Relaxed structures: Ta2Nb2CN3

The amount of Bi in Ta2Nb2CN3 was varied, by putting it in place of one Nb atom (next to 6 N) in cells of 32 and 16 atoms. In each cell the atoms and the lattice relaxed.

Ta2Nb2CN3 (P3m1), relaxed in revTPSS (VASP):
{"group": "P3m1", "cell": {"a": 2.973, "c": 11.548}, "sites": [["C", "1b", "1/3", "2/3", 0.2516], ["N", "1b", "1/3", "2/3", 0.5005], ["N", "1b", "1/3", "2/3", 0.7523], ["N", "1b", "1/3", "2/3", 0.9953], ["Nb", "1c", "2/3", "1/3", 0.1267], ["Nb", "1c", "2/3", "1/3", 0.6251], ["Ta", "1c", "2/3", "1/3", 0.3735], ["Ta", "1c", "2/3", "1/3", 0.8752]]}

Bi substituting for Nb (next to 6 N) in Ta2Nb2CN3 (P3m1), 12.5% Bi, relaxed in PBE (VASP):
{"group": "P3m1", "cell": {"a": 6.011, "c": 11.644}, "sites": [["Bi", "1a", 0, 0, 0.6229], ["C", "1b", "1/3", "2/3", 0.2474], ["C", "3d", 0.3336, 0.1668, 0.2487], ["N", "1b", "1/3", "2/3", 0.5047], ["N", "1b", "1/3", "2/3", 0.75], ["N", "1b", "1/3", "2/3", 0.9988], ["N", "3d", 0.3335, 0.1667, 0.9982], ["N", "3d", 0.3544, 0.1772, 0.7631], ["N", "3d", 0.3593, 0.1797, 0.4894], ["Nb", "1a", 0, 0, 0.1263], ["Nb", "3d", 0.0009, 0.5004, 0.1265], ["Nb", "3d", 0.5006, 0.0012, 0.6255], ["Ta", "1a", 0, 0, 0.3689], ["Ta", "1a", 0, 0, 0.8789], ["Ta", "3d", 0.0015, 0.5008, 0.3714], ["Ta", "3d", 0.5008, 0.0016, 0.8779]]}

Bi substituting for Nb (next to 6 N) in Ta2Nb2CN3 (P3m1), 25% Bi, relaxed in PBE (VASP):
16
Lattice="1.5138 -2.6219 0 -3.0275 0 0 0 0 -23.9434" pbc="T T T"
N -1.514 -0.874 -23.708
Ta 0 -1.748 -22.325
N -1.514 -0.874 -20.898
Nb 0 -1.748 -19.456
N -1.514 -0.874 -18.052
Ta 0 -1.748 -16.57
C -1.514 -0.874 -15.163
Nb 0 -1.748 -13.733
N -1.514 -0.874 -12.284
Ta 0 -1.748 -10.818
N -1.514 -0.874 -9.657
Bi 0 -1.748 -7.445
N -1.514 -0.874 -5.35
Ta 0 -1.748 -4.139
C -1.514 -0.874 -2.654
Nb 0 -1.748 -1.267

Bi substituting for Nb (next to 6 N) in Ta2Nb2CN3 (P3m1), 25% Bi, relaxed in revTPSS (VASP):
16
Lattice="1.5067 -2.6097 0 -3.0134 0 0 0 0 -23.8144" pbc="T T T"
N -1.507 -0.87 -23.603
Ta 0 -1.74 -22.228
N -1.507 -0.87 -20.814
Nb 0 -1.74 -19.352
N -1.507 -0.87 -17.922
Ta 0 -1.74 -16.459
C -1.507 -0.87 -15.06
Nb 0 -1.74 -13.617
N -1.507 -0.87 -12.137
Ta 0 -1.74 -10.7
N -1.507 -0.87 -9.507
Bi 0 -1.74 -7.408
N -1.507 -0.87 -5.424
Ta 0 -1.74 -4.172
C -1.507 -0.87 -2.716
Nb 0 -1.74 -1.303
